Relaxed structures: ZrZnPbAl

Biaxial strain was applied to ZrZnPbAl in the (001) plane. Positive strain is tensile. Indices refer to the conventional cell of the ordered crystal (Pmmm). On the tetragonal axes of the simpler crystal in which Al and Zn aren't told apart, (001) is of the type {100}. The atoms and the rest of the lattice relaxed, so that the only stress is the imposed one.

ZrZnPbAl (Pmmm), unstable to distortion according to a learned potential, relaxed in r2SCAN (VASP):
{"group": "Pmmm", "cell": {"a": 4.182, "b": 4.191, "c": 4.483}, "sites": [["Al", "1f", 0.5, 0.5, 0], ["Pb", "1d", 0.5, 0, 0.5], ["Zn", "1g", 0, 0.5, 0.5], ["Zr", "1a", 0, 0, 0]]}

ZrZnPbAl (Pmmm), unstable to distortion according to a learned potential, relaxed in GAM (VASP):
{"group": "Pmmm", "cell": {"a": 4.16, "b": 4.219, "c": 4.53}, "sites": [["Al", "1f", 0.5, 0.5, 0], ["Pb", "1g", 0, 0.5, 0.5], ["Zn", "1d", 0.5, 0, 0.5], ["Zr", "1a", 0, 0, 0]]}

ZrZnPbAl (Pmmm), -0.8% biaxial strain in the (001) plane, relaxed in r2SCAN (VASP):
{"group": "Pmmm", "cell": {"a": 4.148, "b": 4.158, "c": 4.525}, "sites": [["Al", "1f", 0.5, 0.5, 0], ["Pb", "1d", 0.5, 0, 0.5], ["Zn", "1g", 0, 0.5, 0.5], ["Zr", "1a", 0, 0, 0]]}

ZrZnPbAl (Pmmm), -0.8% biaxial strain in the (001) plane, relaxed in PBEsol (Quantum ESPRESSO):
{"group": "Pmmm", "cell": {"a": 4.107, "b": 4.124, "c": 4.499}, "sites": [["Al", "1f", 0.5, 0.5, 0], ["Pb", "1d", 0.5, 0, 0.5], ["Zn", "1g", 0, 0.5, 0.5], ["Zr", "1a", 0, 0, 0]]}

ZrZnPbAl (Pmmm), -0.8% biaxial strain in the (001) plane, relaxed in GAM (VASP):
{"group": "Pmmm", "cell": {"a": 4.127, "b": 4.185, "c": 4.563}, "sites": [["Al", "1f", 0.5, 0.5, 0], ["Pb", "1g", 0, 0.5, 0.5], ["Zn", "1d", 0.5, 0, 0.5], ["Zr", "1a", 0, 0, 0]]}

ZrZnPbAl (Pmmm), -1.6% biaxial strain in the (001) plane, relaxed in r2SCAN (VASP):
{"group": "Pmmm", "cell": {"a": 4.115, "b": 4.124, "c": 4.565}, "sites": [["Al", "1f", 0.5, 0.5, 0], ["Pb", "1d", 0.5, 0, 0.5], ["Zn", "1g", 0, 0.5, 0.5], ["Zr", "1a", 0, 0, 0]]}

ZrZnPbAl (Pmmm), -1.6% biaxial strain in the (001) plane, relaxed in PBEsol (Quantum ESPRESSO):
{"group": "Pmmm", "cell": {"a": 4.074, "b": 4.091, "c": 4.538}, "sites": [["Al", "1f", 0.5, 0.5, 0], ["Pb", "1d", 0.5, 0, 0.5], ["Zn", "1g", 0, 0.5, 0.5], ["Zr", "1a", 0, 0, 0]]}

ZrZnPbAl (Pmmm), -1.6% biaxial strain in the (001) plane, relaxed in GAM (VASP):
{"group": "Pmmm", "cell": {"a": 4.093, "b": 4.152, "c": 4.593}, "sites": [["Al", "1f", 0.5, 0.5, 0], ["Pb", "1g", 0, 0.5, 0.5], ["Zn", "1d", 0.5, 0, 0.5], ["Zr", "1a", 0, 0, 0]]}

ZrZnPbAl (Pmmm), -2.4% biaxial strain in the (001) plane, relaxed in r2SCAN (VASP):
{"group": "Pmmm", "cell": {"a": 4.082, "b": 4.091, "c": 4.606}, "sites": [["Al", "1f", 0.5, 0.5, 0], ["Pb", "1d", 0.5, 0, 0.5], ["Zn", "1g", 0, 0.5, 0.5], ["Zr", "1a", 0, 0, 0]]}

ZrZnPbAl (Pmmm), -2.4% biaxial strain in the (001) plane, relaxed in PBEsol (Quantum ESPRESSO):
{"group": "Pmmm", "cell": {"a": 4.041, "b": 4.058, "c": 4.577}, "sites": [["Al", "1f", 0.5, 0.5, 0], ["Pb", "1d", 0.5, 0, 0.5], ["Zn", "1g", 0, 0.5, 0.5], ["Zr", "1a", 0, 0, 0]]}

ZrZnPbAl (Pmmm), -2.4% biaxial strain in the (001) plane, relaxed in GAM (VASP):
{"group": "Pmmm", "cell": {"a": 4.06, "b": 4.118, "c": 4.621}, "sites": [["Al", "1f", 0.5, 0.5, 0], ["Pb", "1g", 0, 0.5, 0.5], ["Zn", "1d", 0.5, 0, 0.5], ["Zr", "1a", 0, 0, 0]]}

ZrZnPbAl (Pmmm), -2.4% biaxial strain in the (001) plane, other dimensions held, relaxed in r2SCAN (VASP):
{"group": "Pmmm", "cell": {"a": 4.082, "b": 4.091, "c": 4.483}, "sites": [["Al", "1f", 0.5, 0.5, 0], ["Pb", "1d", 0.5, 0, 0.5], ["Zn", "1g", 0, 0.5, 0.5], ["Zr", "1a", 0, 0, 0]]}

ZrZnPbAl (Pmmm), -2.4% biaxial strain in the (001) plane, other dimensions held, relaxed in PBEsol (Quantum ESPRESSO):
{"group": "Pmmm", "cell": {"a": 4.041, "b": 4.058, "c": 4.457}, "sites": [["Al", "1f", 0.5, 0.5, 0], ["Pb", "1d", 0.5, 0, 0.5], ["Zn", "1g", 0, 0.5, 0.5], ["Zr", "1a", 0, 0, 0]]}

ZrZnPbAl (Pmmm), -2.4% biaxial strain in the (001) plane, other dimensions held, relaxed in GAM (VASP):
{"group": "Pmmm", "cell": {"a": 4.06, "b": 4.118, "c": 4.53}, "sites": [["Al", "1f", 0.5, 0.5, 0], ["Pb", "1g", 0, 0.5, 0.5], ["Zn", "1d", 0.5, 0, 0.5], ["Zr", "1a", 0, 0, 0]]}
